Computed properties of Rh3CuZn4 (Cmcm)

This crystal was modelled from Ir3CuZn4 (I4/mmm) by rearranging the Cu and Ir atoms into a pattern of space group Cmcm, then replacing Ir by Rh.

r2SCAN: meta-GGA DFT (VASP), gave the structure
PBEsol: plane-wave DFT (VASP), relaxed for itself
PET-OMat-S: machine-learned potential, relaxed for itself

Computing times, on virtual CPUs of a shared AMD EPYC server
Method | k-points | One run
r2SCAN (VASP) | 6×6×6 | not given
PBEsol (VASP) | 6×6×6 | not given
PET-OMat-S | n/a | under 1 s on 1 CPU
PBEsol+DMFT (w2dynamics) | 6×6×6 | 10 min on 16 CPUs
One run is the wall time to compute the 16-atom cell from scratch, at fixed geometry with those k-points, plus any analysis of its bands, orbitals and charges, which differs between methods. DMFT's k-points and times are for primitive cells, which can have fewer atoms, and one run covers its bands and all the iterations of its loop.

The density of states is a broadened average over interpolated bands, and can be 20% or more from the value at the Fermi level itself.

Orthorhombic, Cmcm (No. 63), with a = 5.977 Å, b = 11.808 Å, c = 5.974 Å
Cu 4c (0, 0.1233, 1/4)
Rh 4c (0, 0.3717, 1/4), 4c (0, 0.6268, 1/4), 4c (0, 0.1209, 3/4)
Zn 8e (0.254, 0, 0), 8d (1/4, 1/4, 0)

Method | Formation energy (eV/atom) | Volume per atom (Å³) | Bulk modulus (GPa) | Density of states within 0.4 eV of E_F (states/eV per atom)
r2SCAN | −0.410 | 13.18 | n/a | 0.31
PBEsol | −0.358 | 12.99 | n/a | 0.34
PET-OMat-S | −0.365 | 13.60 | 156 | n/a

It has no band gap in r2SCAN, and the states at the Fermi level are mainly Rh d. Dynamical mean-field theory (PBEsol+DMFT in w2dynamics; U = 4.5 eV and J = 0.67 eV on Rh d) describes the paramagnet at 600 K. Such results depend on U and J. The paramagnet is a Fermi liquid. It has a mass enhancement of 1.1 and no large unscreened d moment.

At 0 K, PET-OMat-S finds no imaginary vibration at the zone centre.